Relaxed structures: Ti3Nb2Cr3N8

Biaxial strain was applied to Ti3Nb2Cr3N8 in the (010) plane. Positive strain is tensile. Indices refer to the conventional cell of the ordered crystal (Pm). The atoms and the rest of the lattice relaxed, so that the only stress is the imposed one.

Ti3Nb2Cr3N8 (Pm), +1.2% biaxial strain in the (010) plane, spin-polarized, relaxed in PBEsol:
{"group": "Pm", "cell": {"a": 5.279, "b": 2.964, "c": 9.801, "beta": 100.48}, "sites": [["Cr", "1a", 0.2475, 0, 0.742], ["Cr", "1a", 0.749, 0, 0.2629], ["Cr", "1b", 0.7472, 0.5, 0.741], ["N", "1a", 0.1217, 0, 0.3815], ["N", "1a", 0.4025, 0, 0.1212], ["N", "1a", 0.6218, 0, 0.865], ["N", "1a", 0.8777, 0, 0.6318], ["N", "1b", 0.1244, 0.5, 0.8628], ["N", "1b", 0.3783, 0.5, 0.6307], ["N", "1b", 0.6282, 0.5, 0.3792], ["N", "1b", 0.8488, 0.5, 0.1313], ["Nb", "1a", 0.0029, 0, 0.0009], ["Nb", "1b", 0.24, 0.5, 0.2399], ["Ti", "1a", 0.5078, 0, 0.51], ["Ti", "1b", 0.0013, 0.5, 0.5068], ["Ti", "1b", 0.501, 0.5, 0.9932]]}

Ti3Nb2Cr3N8 (Pm), +2.4% biaxial strain in the (010) plane, spin-polarized, relaxed in PBEsol:
{"group": "Pm", "cell": {"a": 5.342, "b": 2.941, "c": 9.917, "beta": 100.48}, "sites": [["Cr", "1a", 0.2474, 0, 0.7414], ["Cr", "1a", 0.7472, 0, 0.2636], ["Cr", "1b", 0.7474, 0.5, 0.7408], ["N", "1a", 0.1206, 0, 0.3811], ["N", "1a", 0.4012, 0, 0.1215], ["N", "1a", 0.623, 0, 0.8659], ["N", "1a", 0.878, 0, 0.6316], ["N", "1b", 0.1265, 0.5, 0.8631], ["N", "1b", 0.3786, 0.5, 0.6303], ["N", "1b", 0.6266, 0.5, 0.3789], ["N", "1b", 0.8484, 0.5, 0.1314], ["Nb", "1a", 0.0037, 0, 0.0005], ["Nb", "1b", 0.236, 0.5, 0.239], ["Ti", "1a", 0.5094, 0, 0.5102], ["Ti", "1b", 0.0009, 0.5, 0.5057], ["Ti", "1b", 0.5052, 0.5, 0.9949]]}

Ti3Nb2Cr3N8 (Pm), +3.6% biaxial strain in the (010) plane, spin-polarized, relaxed in PBEsol:
{"group": "Pm", "cell": {"a": 5.405, "b": 2.917, "c": 10.033, "beta": 100.48}, "sites": [["Cr", "1a", 0.2463, 0, 0.7408], ["Cr", "1a", 0.7447, 0, 0.2644], ["Cr", "1b", 0.7469, 0.5, 0.7406], ["N", "1a", 0.1193, 0, 0.3807], ["N", "1a", 0.3999, 0, 0.1221], ["N", "1a", 0.6243, 0, 0.867], ["N", "1a", 0.8781, 0, 0.6315], ["N", "1b", 0.1277, 0.5, 0.8631], ["N", "1b", 0.3786, 0.5, 0.63], ["N", "1b", 0.6253, 0.5, 0.3787], ["N", "1b", 0.8486, 0.5, 0.1313], ["Nb", "1a", 0.005, 0, 0.9996], ["Nb", "1b", 0.2312, 0.5, 0.2378], ["Ti", "1a", 0.5117, 0, 0.5104], ["Ti", "1b", 0.0011, 0.5, 0.5049], ["Ti", "1b", 0.5111, 0.5, 0.997]]}

Ti3Nb2Cr3N8 (Pm), +3.6% biaxial strain in the (010) plane, other dimensions held, spin-polarized, relaxed in PBEsol:
{"group": "Pm", "cell": {"a": 5.405, "b": 2.989, "c": 10.033, "beta": 100.48}, "sites": [["Cr", "1a", 0.2464, 0, 0.7414], ["Cr", "1a", 0.7441, 0, 0.2651], ["Cr", "1b", 0.7473, 0.5, 0.7402], ["N", "1a", 0.1188, 0, 0.3798], ["N", "1a", 0.4, 0, 0.1223], ["N", "1a", 0.6238, 0, 0.8672], ["N", "1a", 0.8775, 0, 0.6312], ["N", "1b", 0.1263, 0.5, 0.8638], ["N", "1b", 0.3784, 0.5, 0.6299], ["N", "1b", 0.6258, 0.5, 0.3784], ["N", "1b", 0.8501, 0.5, 0.1306], ["Nb", "1a", 0.0051, 0, 0.9999], ["Nb", "1b", 0.2321, 0.5, 0.2369], ["Ti", "1a", 0.5105, 0, 0.5103], ["Ti", "1b", 0.0005, 0.5, 0.5046], ["Ti", "1b", 0.5134, 0.5, 0.9983]]}
